Relaxed structures: Zn2ZrO4

In Zn2ZrO4, every Zr atom was replaced by Si, Ti, Ge or Hf. Each began in the structure of Zn2ZrO4, and the atoms and the lattice relaxed within its symmetry.

Zn2ZrO4 (Imma), relaxed in HSE06:
{"group": "Imma", "cell": {"a": 6.014, "b": 6.321, "c": 8.76}, "sites": [["O", "8h", 0, 0.0177, 0.2371], ["O", "8i", 0.2302, 0.25, 0.9972], ["Zn", "4c", 0.25, 0.25, 0.25], ["Zn", "4e", 0, 0.25, 0.6395], ["Zr", "4a", 0, 0, 0]]}

Zn2ZrO4 (Imma), relaxed in r2SCAN+rVV10:
{"group": "Imma", "cell": {"a": 5.976, "b": 6.32, "c": 8.696}, "sites": [["O", "8h", 0, 0.0179, 0.7604], ["O", "8i", 0.2325, 0.25, 0.0024], ["Zn", "4d", 0.25, 0.25, 0.75], ["Zn", "4e", 0, 0.25, 0.3605], ["Zr", "4a", 0, 0, 0]]}

Zn2ZrO4 (Imma), relaxed in HISS:
{"group": "Imma", "cell": {"a": 5.985, "b": 6.305, "c": 8.704}, "sites": [["O", "8h", 0, 0.0175, 0.2378], ["O", "8i", 0.2305, 0.25, 0.9978], ["Zn", "4c", 0.25, 0.25, 0.25], ["Zn", "4e", 0, 0.25, 0.639], ["Zr", "4a", 0, 0, 0]]}

Zn2SiO4 (Imma), relaxed in HSE06:
{"group": "Imma", "cell": {"a": 5.638, "b": 5.764, "c": 8.421}, "sites": [["O", "8h", 0, 0.0383, 0.7521], ["O", "8i", 0.2423, 0.25, 0.5435], ["Si", "4d", 0.25, 0.25, 0.75], ["Zn", "4b", 0, 0, 0.5], ["Zn", "4e", 0, 0.25, 0.1091]]}

Zn2SiO4 (Imma), relaxed in PBEsol:
{"group": "Imma", "cell": {"a": 5.652, "b": 5.742, "c": 8.427}, "sites": [["O", "8h", 0, 0.0364, 0.7521], ["O", "8i", 0.2426, 0.25, 0.5424], ["Si", "4d", 0.25, 0.25, 0.75], ["Zn", "4b", 0, 0, 0.5], ["Zn", "4e", 0, 0.25, 0.1091]]}

Zn2SiO4 (Imma), relaxed in r2SCAN:
{"group": "Imma", "cell": {"a": 5.639, "b": 5.743, "c": 8.423}, "sites": [["O", "8h", 0, 0.0371, 0.7518], ["O", "8i", 0.2429, 0.25, 0.5432], ["Si", "4d", 0.25, 0.25, 0.75], ["Zn", "4b", 0, 0, 0.5], ["Zn", "4e", 0, 0.25, 0.1095]]}

Zn2SiO4 (Imma), relaxed in r2SCAN+rVV10:
{"group": "Imma", "cell": {"a": 5.625, "b": 5.723, "c": 8.409}, "sites": [["O", "8h", 0, 0.0366, 0.7516], ["O", "8i", 0.2433, 0.25, 0.543], ["Si", "4d", 0.25, 0.25, 0.75], ["Zn", "4b", 0, 0, 0.5], ["Zn", "4e", 0, 0.25, 0.1099]]}

Zn2SiO4 (Imma), relaxed in HISS:
{"group": "Imma", "cell": {"a": 5.604, "b": 5.734, "c": 8.368}, "sites": [["O", "8h", 0, 0.0385, 0.7522], ["O", "8i", 0.2425, 0.25, 0.5433], ["Si", "4d", 0.25, 0.25, 0.75], ["Zn", "4b", 0, 0, 0.5], ["Zn", "4e", 0, 0.25, 0.1097]]}

Zn2TiO4 (Imma), relaxed in HSE06:
{"group": "Imma", "cell": {"a": 5.904, "b": 5.96, "c": 8.62}, "sites": [["O", "8h", 0, 0.013, 0.2239], ["O", "8i", 0.2224, 0.25, 0.9969], ["Ti", "4a", 0, 0, 0], ["Zn", "4c", 0.25, 0.25, 0.25], ["Zn", "4e", 0, 0.25, 0.6393]]}

Zn2TiO4 (Imma), relaxed in r2SCAN:
{"group": "Imma", "cell": {"a": 5.882, "b": 5.96, "c": 8.614}, "sites": [["O", "8h", 0, 0.0132, 0.2255], ["O", "8i", 0.2246, 0.25, 0.997], ["Ti", "4a", 0, 0, 0], ["Zn", "4c", 0.25, 0.25, 0.25], ["Zn", "4e", 0, 0.25, 0.6389]]}

Zn2TiO4 (Imma), relaxed in r2SCAN+rVV10:
{"group": "Imma", "cell": {"a": 5.864, "b": 5.948, "c": 8.584}, "sites": [["O", "8h", 0, 0.0129, 0.2259], ["O", "8i", 0.2251, 0.25, 0.9973], ["Ti", "4a", 0, 0, 0], ["Zn", "4c", 0.25, 0.25, 0.25], ["Zn", "4e", 0, 0.25, 0.6384]]}

Zn2TiO4 (Imma), relaxed in HISS:
{"group": "Imma", "cell": {"a": 5.874, "b": 5.939, "c": 8.563}, "sites": [["O", "8h", 0, 0.0129, 0.2241], ["O", "8i", 0.2224, 0.25, 0.9971], ["Ti", "4a", 0, 0, 0], ["Zn", "4c", 0.25, 0.25, 0.25], ["Zn", "4e", 0, 0.25, 0.6392]]}

Zn2GeO4 (Imma), relaxed in HSE06:
{"group": "Imma", "cell": {"a": 5.874, "b": 5.878, "c": 8.491}, "sites": [["Ge", "4a", 0, 0, 0], ["O", "8h", 0, 0.0121, 0.2177], ["O", "8i", 0.2198, 0.25, 0.9985], ["Zn", "4c", 0.25, 0.25, 0.25], ["Zn", "4e", 0, 0.25, 0.6415]]}

Zn2GeO4 (Imma), relaxed in PBEsol:
{"group": "Imma", "cell": {"a": 5.854, "b": 5.901, "c": 8.483}, "sites": [["Ge", "4a", 0, 0, 0], ["O", "8h", 0, 0.0125, 0.2196], ["O", "8i", 0.2226, 0.25, 0.9989], ["Zn", "4c", 0.25, 0.25, 0.25], ["Zn", "4e", 0, 0.25, 0.642]]}

Zn2GeO4 (Imma), relaxed in r2SCAN:
{"group": "Imma", "cell": {"a": 5.854, "b": 5.881, "c": 8.482}, "sites": [["Ge", "4a", 0, 0, 0], ["O", "8h", 0, 0.0119, 0.2185], ["O", "8i", 0.2214, 0.25, 0.9989], ["Zn", "4c", 0.25, 0.25, 0.25], ["Zn", "4e", 0, 0.25, 0.6413]]}

Zn2GeO4 (Imma), relaxed in r2SCAN+rVV10:
{"group": "Imma", "cell": {"a": 5.833, "b": 5.866, "c": 8.464}, "sites": [["Ge", "4a", 0, 0, 0], ["O", "8h", 0, 0.0115, 0.2187], ["O", "8i", 0.2219, 0.25, 0.9991], ["Zn", "4c", 0.25, 0.25, 0.25], ["Zn", "4e", 0, 0.25, 0.6409]]}

Zn2GeO4 (Imma), relaxed in HISS:
{"group": "Imma", "cell": {"a": 5.835, "b": 5.837, "c": 8.438}, "sites": [["Ge", "4d", 0.25, 0.25, 0.75], ["O", "8h", 0, 0.0308, 0.7515], ["O", "8i", 0.2383, 0.25, 0.5326], ["Zn", "4b", 0, 0, 0.5], ["Zn", "4e", 0, 0.25, 0.1092]]}

Zn2HfO4 (Imma), relaxed in r2SCAN+rVV10:
{"group": "Imma", "cell": {"a": 5.966, "b": 6.267, "c": 8.704}, "sites": [["Hf", "4a", 0, 0, 0], ["O", "8h", 0, 0.0174, 0.2377], ["O", "8i", 0.2317, 0.25, 0.9975], ["Zn", "4c", 0.25, 0.25, 0.25], ["Zn", "4e", 0, 0.25, 0.6398]]}

Zn2HfO4 (Imma), relaxed in HISS:
{"group": "Imma", "cell": {"a": 5.98, "b": 6.267, "c": 8.717}, "sites": [["Hf", "4a", 0, 0, 0], ["O", "8h", 0, 0.0172, 0.2366], ["O", "8i", 0.2303, 0.25, 0.9977], ["Zn", "4c", 0.25, 0.25, 0.25], ["Zn", "4e", 0, 0.25, 0.6393]]}

Zn2GeO4 (Imma), held on the lattice of Zn2ZrO4, relaxed in HSE06:
{"group": "Imma", "cell": {"a": 6.015, "b": 6.321, "c": 8.759}, "sites": [["Ge", "4a", 0, 0, 0], ["O", "8h", 0, 0.0145, 0.2133], ["O", "8i", 0.2169, 0.25, 0.9976], ["Zn", "4c", 0.25, 0.25, 0.25], ["Zn", "4e", 0, 0.25, 0.6492]]}

Zn2GeO4 (Imma), held on the lattice of Zn2ZrO4, relaxed in PBEsol:
{"group": "Imma", "cell": {"a": 5.977, "b": 6.303, "c": 8.73}, "sites": [["Ge", "4a", 0, 0, 0], ["O", "8h", 0, 0.0146, 0.2161], ["O", "8i", 0.2199, 0.25, 0.9981], ["Zn", "4c", 0.25, 0.25, 0.25], ["Zn", "4e", 0, 0.25, 0.6491]]}

Zn2GeO4 (Imma), held on the lattice of Zn2ZrO4, relaxed in r2SCAN:
{"group": "Imma", "cell": {"a": 5.995, "b": 6.329, "c": 8.737}, "sites": [["Ge", "4a", 0, 0, 0], ["O", "8h", 0, 0.0144, 0.2146], ["O", "8i", 0.2186, 0.25, 0.998], ["Zn", "4c", 0.25, 0.25, 0.25], ["Zn", "4e", 0, 0.25, 0.6489]]}

Zn2GeO4 (Imma), held on the lattice of Zn2ZrO4, relaxed in r2SCAN+rVV10:
{"group": "Imma", "cell": {"a": 5.976, "b": 6.32, "c": 8.696}, "sites": [["Ge", "4a", 0, 0, 0], ["O", "8h", 0, 0.0142, 0.7848], ["O", "8i", 0.219, 0.25, 0.0019], ["Zn", "4d", 0.25, 0.25, 0.75], ["Zn", "4e", 0, 0.25, 0.3516]]}

Zn2GeO4 (Imma), held on the lattice of Zn2ZrO4, relaxed in HISS:
{"group": "Imma", "cell": {"a": 5.985, "b": 6.305, "c": 8.705}, "sites": [["Ge", "4a", 0, 0, 0], ["O", "8h", 0, 0.0142, 0.2126], ["O", "8i", 0.2161, 0.25, 0.9975], ["Zn", "4c", 0.25, 0.25, 0.25], ["Zn", "4e", 0, 0.25, 0.6488]]}
